Relaxed structures: MgSc2HfO6

In MgSc2HfO6, every Mg atom was replaced by Ca, Zn or Sr. Each began in the structure of MgSc2HfO6, and the atoms and the lattice relaxed within its symmetry.

MgSc2HfO6 (R-3), relaxed in BLYP (Quantum ESPRESSO):
{"group": "R-3", "cell": {"a": 5.474, "c": 14.758}, "sites": [["Hf", "3b", 0, 0, 0.5], ["Mg", "3a", 0, 0, 0], ["O", "18f", 0.0197, 0.707, 0.0947], ["Sc", "6c", 0, 0, 0.199]]}

MgSc2HfO6 (R-3), relaxed in TM (VASP):
{"group": "R-3", "cell": {"a": 5.403, "c": 14.244}, "sites": [["Hf", "3b", 0, 0, 0.5], ["Mg", "3a", 0, 0, 0], ["O", "18f", 0.0204, 0.6422, 0.7596], ["Sc", "6c", 0, 0, 0.2026]]}

CaSc2HfO6 (R-3), relaxed in PBEsol (our DFT code):
{"group": "R-3", "cell": {"a": 5.417, "c": 16.27}, "sites": [["Ca", "3a", 0, 0, 0], ["Hf", "3b", 0, 0, 0.5], ["O", "18f", 0.0142, 0.6513, 0.7688], ["Sc", "6c", 0, 0, 0.1892]]}

CaSc2HfO6 (R-3), relaxed in TM (VASP):
{"group": "R-3", "cell": {"a": 5.45, "c": 16.332}, "sites": [["Ca", "3a", 0, 0, 0], ["Hf", "3b", 0, 0, 0.5], ["O", "18f", 0.0119, 0.3634, 0.7685], ["Sc", "6c", 0, 0, 0.1901]]}

ZnSc2HfO6 (R-3), relaxed in PBEsol (our DFT code):
{"group": "R-3", "cell": {"a": 5.396, "c": 14.323}, "sites": [["Hf", "3b", 0, 0, 0.5], ["O", "18f", 0.0198, 0.3135, 0.0943], ["Sc", "6c", 0, 0, 0.1984], ["Zn", "3a", 0, 0, 0]]}

ZnSc2HfO6 (R-3), relaxed in TM (VASP):
{"group": "R-3", "cell": {"a": 5.431, "c": 14.293}, "sites": [["Hf", "3b", 0, 0, 0.5], ["O", "18f", 0.0175, 0.3739, 0.7603], ["Sc", "6c", 0, 0, 0.1999], ["Zn", "3a", 0, 0, 0]]}

SrSc2HfO6 (R-3), relaxed in PBEsol (our DFT code):
{"group": "R-3", "cell": {"a": 5.433, "c": 17.44}, "sites": [["Hf", "3b", 0, 0, 0.5], ["O", "18f", 0.0101, 0.3564, 0.7729], ["Sc", "6c", 0, 0, 0.1845], ["Sr", "3a", 0, 0, 0]]}

SrSc2HfO6 (R-3), relaxed in BLYP (Quantum ESPRESSO):
{"group": "R-3", "cell": {"a": 5.546, "c": 17.84}, "sites": [["Hf", "3b", 0, 0, 0.5], ["O", "18f", 0.0079, 0.3535, 0.7734], ["Sc", "6c", 0, 0, 0.1847], ["Sr", "3a", 0, 0, 0]]}

SrSc2HfO6 (R-3), relaxed in TM (VASP):
{"group": "R-3", "cell": {"a": 5.464, "c": 17.551}, "sites": [["Hf", "3b", 0, 0, 0.5], ["O", "18f", 0.0079, 0.3569, 0.7728], ["Sc", "6c", 0, 0, 0.185], ["Sr", "3a", 0, 0, 0]]}
